Relaxed structures: Ge2Si3

One point defect at a time was put into Ge2Si3: Si vacancy (next to 2 Ge and 2 Si); Li interstitial. The perfect cell has 40 atoms. Its lattice was held, and the atoms relaxed.

A neutral Si vacancy (next to 2 Ge and 2 Si) in Ge2Si3 (I41), 40-atom cell, relaxed in r2SCAN:
{"group": "C2", "cell": {"a": 17.479, "b": 11.055, "c": 12.359, "beta": 135.0}, "sites": [["Ge", "4c", 0.0492, 0.0426, 0.7015], ["Ge", "4c", 0.0511, 0.3048, 0.1963], ["Ge", "4c", 0.0517, 0.5533, 0.7007], ["Ge", "4c", 0.0633, 0.771, 0.1884], ["Ge", "4c", 0.0952, 0.91, 0.9055], ["Ge", "4c", 0.1016, 0.4402, 0.9145], ["Ge", "4c", 0.1017, 0.1764, 0.4018], ["Ge", "4c", 0.1069, 0.6737, 0.4073], ["Si", "2a", 0, 0.1712, 0], ["Si", "2b", 0, 0.4252, 0.5], ["Si", "2b", 0, 0.9189, 0.5], ["Si", "4c", 0.1469, 0.3025, 0.6005], ["Si", "4c", 0.1496, 0.0491, 0.1006], ["Si", "4c", 0.1501, 0.5765, 0.1176], ["Si", "4c", 0.153, 0.8028, 0.605], ["Si", "4c", 0.1966, 0.179, 0.7989], ["Si", "4c", 0.2018, 0.9216, 0.2966], ["Si", "4c", 0.2034, 0.4323, 0.3027], ["Si", "4c", 0.2041, 0.6771, 0.8032], ["Si", "4c", 0.2458, 0.0425, 0.4918], ["Si", "4c", 0.2477, 0.3017, 0.0007]]}

A neutral Si vacancy (next to 2 Ge and 2 Si) in Ge2Si3 (I41), 40-atom cell, relaxed in PBEsol:
{"group": "C2", "cell": {"a": 17.461, "b": 11.039, "c": 12.347, "beta": 135.0}, "sites": [["Ge", "4c", 0.0499, 0.0421, 0.7024], ["Ge", "4c", 0.0512, 0.5539, 0.7003], ["Ge", "4c", 0.0512, 0.3054, 0.1962], ["Ge", "4c", 0.0614, 0.7655, 0.1812], ["Ge", "4c", 0.0944, 0.9083, 0.9052], ["Ge", "4c", 0.1015, 0.4419, 0.9155], ["Ge", "4c", 0.1015, 0.1765, 0.4019], ["Ge", "4c", 0.1078, 0.6744, 0.407], ["Si", "2a", 0, 0.1709, 0], ["Si", "2b", 0, 0.4251, 0.5], ["Si", "2b", 0, 0.9185, 0.5], ["Si", "4c", 0.1457, 0.5814, 0.1139], ["Si", "4c", 0.1474, 0.3024, 0.6015], ["Si", "4c", 0.1495, 0.0485, 0.1005], ["Si", "4c", 0.1537, 0.8036, 0.6053], ["Si", "4c", 0.1977, 0.1788, 0.8006], ["Si", "4c", 0.2001, 0.9198, 0.2949], ["Si", "4c", 0.2027, 0.4343, 0.3004], ["Si", "4c", 0.2043, 0.6771, 0.8029], ["Si", "4c", 0.2451, 0.0413, 0.4911], ["Si", "4c", 0.2473, 0.3025, 0.001]]}

A neutral Li interstitial in Ge2Si3 (I41), 40-atom cell, relaxed in r2SCAN:
41
Lattice="-8.7393 0 -5.5275 0 -8.7393 5.5275 -8.7393 0 5.5275" pbc="T T T"
Ge -7.918 -1.743 -3.297
Si -12.2 -1.738 -1.96
Ge -6.999 -3.543 -1.924
Ge -13.938 -2.63 -0.569
Si -10.476 -0.913 -0.58
Si -8.733 -4.368 -0.495
Ge -5.199 -2.631 -0.542
Si -7.834 -6.109 0.806
Si -9.644 -2.628 0.802
Ge -14.899 -0.846 0.792
Ge -6.106 -0.829 0.833
Si -4.372 -4.372 0.876
Si -13.127 -4.319 0.914
Ge -9.556 -6.996 2.217
Si -14.847 -5.272 2.203
Si -6.109 -5.275 2.179
Si -11.352 -3.457 2.194
Si -2.644 -3.468 2.19
Ge -7.911 -1.747 2.204
Si -13.168 -0.035 2.211
Si -4.377 -0.006 2.262
Si -8.743 -8.736 3.642
Li -2.599 -7.823 3.603
Si -14.011 -7.001 3.567
Si -5.286 -6.998 3.561
Ge -10.481 -5.2 3.595
Ge -1.729 -5.178 3.599
Ge -6.999 -3.547 3.585
Si -12.209 -1.749 3.572
Si -8.724 -0.011 3.636
Si -6.991 -7.85 4.945
Si -15.744 -7.816 4.943
Ge -12.288 -6.101 4.974
Ge -3.581 -6.048 5.028
Si -8.736 -4.373 5.007
Si -10.453 -0.959 4.991
Ge -11.375 -7.916 6.335
Si -7.785 -6.093 6.296
Ge -2.628 -7.915 6.384
Si -9.63 -2.671 6.363
Ge -9.503 -6.977 7.689

A neutral Li interstitial in Ge2Si3 (I41), 40-atom cell, relaxed in PBEsol:
41
Lattice="-8.7307 0 -5.5196 0 -8.7307 5.5196 -8.7307 0 5.5196" pbc="T T T"
Ge -7.913 -1.741 -3.289
Si -12.184 -1.735 -1.959
Ge -6.993 -3.542 -1.919
Ge -13.922 -2.628 -0.571
Si -10.465 -0.913 -0.58
Si -8.725 -4.365 -0.491
Ge -5.191 -2.628 -0.541
Si -7.824 -6.103 0.804
Si -9.636 -2.625 0.798
Ge -14.891 -0.844 0.785
Ge -6.1 -0.826 0.833
Si -4.368 -4.368 0.877
Si -13.116 -4.308 0.922
Ge -9.545 -6.989 2.212
Si -14.833 -5.269 2.2
Si -6.102 -5.273 2.175
Si -2.643 -3.466 2.187
Si -11.338 -3.449 2.192
Ge -7.906 -1.745 2.201
Si -13.159 -0.038 2.207
Si -4.372 -0.006 2.261
Si -8.735 -8.726 3.641
Li -2.598 -7.817 3.597
Si -13.997 -6.995 3.561
Si -5.277 -6.992 3.554
Ge -10.472 -5.194 3.59
Ge -1.727 -5.176 3.594
Ge -6.993 -3.546 3.579
Si -12.195 -1.743 3.566
Si -8.72 -0.011 3.633
Si -15.731 -7.805 4.931
Si -6.981 -7.842 4.934
Ge -12.278 -6.096 4.968
Ge -3.581 -6.038 5.026
Si -8.728 -4.368 5.001
Si -10.442 -0.962 4.985
Ge -11.364 -7.91 6.329
Si -7.77 -6.085 6.28
Ge -2.626 -7.908 6.372
Si -9.621 -2.673 6.357
Ge -9.488 -6.969 7.674
